Tetragonal PbSnBi2 from first principles

This crystal was derived from ZnSnBi2 (I-42d) by replacing Zn by Pb.

The geometry is from r2SCAN (VASP, 500 eV cutoff) under symmetry constraints. Single-point runs followed with the hybrid HSE06 (VASP). Values from PBEsol (VASP) follow a separate relaxation.

Computing times, on virtual CPUs of a shared Intel Xeon server
Method | k-points | One run
r2SCAN (VASP) | 8×8×8 | not given
r2SCAN (GPAW) | 8×8×8 | 14 min on 8 CPUs
PBEsol (VASP) | 8×8×8 | not given
HSE06 (VASP) | 6×6×6 | not given
One run is the wall time to compute the 8-atom cell from scratch, at fixed geometry with those k-points, plus any analysis of its bands, orbitals and charges, which differs between methods. HSE06 (VASP) takes its exact exchange from every second k-point along each axis.

A machine-learned potential finds that this structure, once disturbed, distorts and gains at least 120 meV per atom. HSE06 tends to make a metal's bands too wide and its moments too large, so a GGA is often nearer to measurement. The density of states is a broadened average over interpolated bands, and can be 20% or more from the value at the Fermi level itself.

The crystal is tetragonal (I-42d). Its primitive cell in fractional coordinates:
a, b, c = 8.396, 8.396, 8.396 Å; α, β, γ = 128.84°, 128.84°, 75.26°
Pb 0.75 0.25 0.5
Pb 0 0 0
Sn 0.25 0.75 0.5
Sn 0.5 0.5 0
Bi 0.6026 0.625 0.4776
Bi 0.375 0.8526 0.9776
Bi 0.1474 0.125 0.5224
Bi 0.875 0.3974 0.0224

In r2SCAN it is unstable against its elements.

Property | Method and value
Formation energy (eV/atom) | r2SCAN gives 0.209, PBEsol gives 0.268
Volume per atom (Å³) | r2SCAN gives 43.69, PBEsol gives 42.60
Density of states at E_F (states/eV per atom) | r2SCAN gives 0.61, HSE06 gives 0.52, PBEsol gives 0.70

It has no band gap in r2SCAN. It has none in HSE06 either. The machine-learned potential PET-OMAD-S has no result, as it relaxes the crystal to another structure.